Relaxed structures: BaAg2GeSeTe3

One point defect at a time was put into BaAg2GeSeTe3: Ag-on-Ge antisite; Ag vacancy (site 1 of 2). The perfect cell has 32 atoms. Its lattice was held, and the atoms relaxed.

BaAg2GeSeTe3 (P1), relaxed in PBEsol (our DFT code):
32
Lattice="-8.0405 6.6535 0.1808 0.4902 -0.4487 -10.7921 -1.6587 -9.6361 5.281" pbc="T T T"
Ge -3.25 -0.824 -8.069
Te -5.83 -0.359 -8.125
Se -2.792 -3.18 -7.952
Ba -7.525 2.78 -8.003
Te -1.03 -6.206 -6.058
Te -2.334 0.388 -5.955
Ag -2.428 -3.787 -5.48
Ag -3.732 2.807 -5.377
Te -5.224 -2.757 -4.827
Te -6.527 3.836 -4.724
Ag -0.875 -1.463 -4.609
Ag -7.613 -1.403 -4.531
Ba -2.446 -6.916 -2.8
Te -2.055 -3.461 -2.819
Ge -6.212 -3.866 -2.685
Te -8.792 -3.401 -2.741
Ba -3.749 -0.322 -2.697
Se -5.754 -6.223 -2.568
Ge -7.516 2.727 -2.582
Se -7.057 0.371 -2.466
Te -5.296 -2.655 -0.571
Te -6.599 3.939 -0.468
Ag -6.694 -0.236 0.006
Ag -7.997 6.358 0.109
Te -1.449 -5.86 0.479
Te -2.752 0.734 0.581
Ag -3.837 -4.505 0.775
Ag -5.141 2.089 0.878
Ge -2.437 -6.969 2.621
Te -5.017 -6.504 2.564
Se -1.979 -9.325 2.737
Ba -6.712 -3.365 2.686

BaAg2GeSeTe3 (P1), relaxed in optB88-vdW (CP2K):
32
Lattice="-8.3349 6.8239 0.0977 0.4349 -0.408 -11.0096 -1.6633 -9.885 5.4254" pbc="T T T"
Te -6.046 -0.375 -8.269
Ge -3.416 -0.82 -8.246
Ba -7.821 2.855 -8.215
Se -2.904 -3.205 -8.136
Te -1.15 -6.301 -6.164
Te -2.511 0.449 -6.1
Ag -2.61 -3.772 -5.548
Ag -3.971 2.979 -5.484
Te -5.455 -2.801 -4.934
Te -6.816 3.95 -4.87
Ag -7.878 -1.364 -4.795
Ag -0.904 -1.437 -4.828
Ba -2.51 -7.104 -2.823
Ge -6.44 -3.954 -2.757
Te -2.096 -3.583 -2.813
Te -9.07 -3.509 -2.779
Ba -3.871 -0.353 -2.759
Ge -7.8 2.796 -2.693
Se -5.928 -6.34 -2.647
Se -7.289 0.411 -2.583
Te -5.535 -2.685 -0.61
Te -6.896 4.065 -0.546
Ag -6.995 -0.156 0.005
Ag -8.356 6.595 0.069
Te -1.506 -6.008 0.521
Te -2.866 0.742 0.586
Ag -3.928 -4.572 0.661
Ag -5.289 2.179 0.726
Ge -2.49 -7.162 2.699
Te -5.12 -6.717 2.677
Ba -6.895 -3.488 2.73
Se -1.978 -9.548 2.809

A neutral Ag vacancy (site 1 of 2) in BaAg2GeSeTe3 (P1), 32-atom cell, relaxed in PBEsol (our DFT code):
31
Lattice="-8.0405 6.6535 0.1808 0.4902 -0.4487 -10.7921 -1.6587 -9.6361 5.281" pbc="T T T"
Te -5.827 -0.427 -8.114
Ge -3.255 -0.834 -7.981
Ba -7.427 2.712 -7.979
Se -2.75 -3.192 -7.924
Te -0.963 -6.197 -5.967
Te -2.383 0.391 -5.841
Ag -2.607 -3.741 -5.413
Ag -3.727 2.952 -5.388
Ag -8.118 -2.219 -5.331
Te -5.314 -2.633 -4.818
Te -6.567 3.859 -4.713
Ag -0.816 -1.304 -4.378
Te -8.802 -3.521 -2.996
Te -2.036 -3.514 -2.782
Ba -2.312 -7.031 -2.743
Ge -6.248 -3.854 -2.698
Se -5.665 -6.189 -2.617
Ba -3.74 -0.327 -2.579
Ge -7.476 2.695 -2.559
Se -7.033 0.359 -2.508
Te -5.42 -2.641 -0.54
Te -6.731 3.989 -0.442
Ag -6.626 0.061 0.002
Te -1.453 -5.846 0.53
Ag -4.861 2.344 0.587
Ag -3.768 -4.391 0.705
Te -2.724 0.688 0.681
Te -4.982 -6.505 2.569
Ge -2.402 -6.932 2.704
Ba -6.695 -3.412 2.715
Se -1.921 -9.25 3.034
